Crystal record: Na3Li3O2I2 (P4mm)

Na3Li3O2I2 was modelled from Na3Li3O2Cl2 (P4mm; itself made from Li3OBr by substitution) by replacing Cl by I.

How was it computed?
Structure relaxed by PBE in the program Quantum ESPRESSO. Also run on that structure: G0W0@PBE (VASP). Relaxed separately: the machine-learned potential SevenNet-0.

Computing times, on virtual CPUs of a shared server
Method | k-points | One run
PBE (Quantum ESPRESSO) | 6×6×3 | 3.3 min on 1 CPU
r2SCAN (Quantum ESPRESSO) | 6×6×3 | 3 min on 6 CPUs
HSE06 (VASP) | 3×3×2 | not given
G0W0@PBE (VASP) | 3×3×1 | not given
SevenNet-0 | n/a | under 1 s on 1 CPU
One run is the wall time to compute the 10-atom cell from scratch, at fixed geometry with those k-points, plus any analysis of its bands, orbitals and charges, which differs between methods.

A machine-learned potential finds that this structure, once disturbed, distorts and gains at least 27 meV per atom. The G0W0@PBE gap is rough, as its k-mesh is coarse. Spin-orbit coupling is left out of the properties listed below, though the crystal holds I. The formation energy's elemental references include the I2 molecule.

Where are the atoms?
The crystal is tetragonal (P4mm). Its primitive cell in POSCAR format:
Na3Li3O2I2
1.0
4.541 0 0
0 4.541 0
0 0 8.7831
Li O Na I
3 2 3 2
Direct
0 0 0.254
0 0.5 0.4773
0.5 0 0.4773
0 0 0.0298
0 0 0.4755
0 0.5 0.0171
0.5 0 0.0171
0 0 0.7435
0.5 0.5 0.2698
0.5 0.5 0.7384

What does the calculation predict?
Band gap (eV): PBE gives 2.80, G0W0@PBE gives 4.36
Formation energy (eV/atom): PBE gives −1.379, SevenNet-0 gives −1.379
Volume per atom (Å³): PBE gives 18.11, SevenNet-0 gives 18.17
Harmonic-mean electron mass (m_e): PBE gives 0.331

In PBE the gap is direct; the valence edge is mainly O p; the conduction edge is mainly Na s and I s.

What is known of its stability?
At 0 K, SevenNet-0 finds it unstable, with imaginary vibration at the zone centre (down to 233i cm⁻¹).